Relaxed structures: LaCo2B2

In LaCo2B2, every Co atom was replaced by Mo or Au. Each began in the structure of LaCo2B2, and the atoms and the lattice relaxed within its symmetry.

LaCo2B2 (I4/mmm), relaxed in optB88-vdW (VASP):
{"group": "I4/mmm", "cell": {"a": 3.6, "c": 10.22}, "sites": [["B", "4e", 0, 0, 0.3335], ["Co", "4d", 0, 0.5, 0.25], ["La", "2a", 0, 0, 0]]}

LaMo2B2 (I4/mmm), relaxed in optB88-vdW (VASP):
{"group": "I4/mmm", "cell": {"a": 3.73, "c": 11.355}, "sites": [["B", "4e", 0, 0, 0.3763], ["La", "2a", 0, 0, 0], ["Mo", "4d", 0, 0.5, 0.25]]}

LaAu2B2 (I4/mmm), unstable to distortion according to a learned potential, relaxed in optB88-vdW (VASP):
{"group": "I4/mmm", "cell": {"a": 4.142, "c": 9.502}, "sites": [["Au", "4d", 0, 0.5, 0.25], ["B", "4e", 0, 0, 0.4151], ["La", "2a", 0, 0, 0]]}

LaAu2B2 (I4/mmm), held on the lattice of LaCo2B2, relaxed in PBEsol (our DFT code):
{"group": "I4/mmm", "cell": {"a": 3.558, "c": 10.128}, "sites": [["Au", "4d", 0, 0.5, 0.25], ["B", "4e", 0, 0, 0.4169], ["La", "2a", 0, 0, 0]]}

LaAu2B2 (I4/mmm), held on the lattice of LaCo2B2, relaxed in optB88-vdW (VASP):
{"group": "I4/mmm", "cell": {"a": 3.6, "c": 10.221}, "sites": [["Au", "4d", 0, 0.5, 0.25], ["B", "4e", 0, 0, 0.4203], ["La", "2a", 0, 0, 0]]}
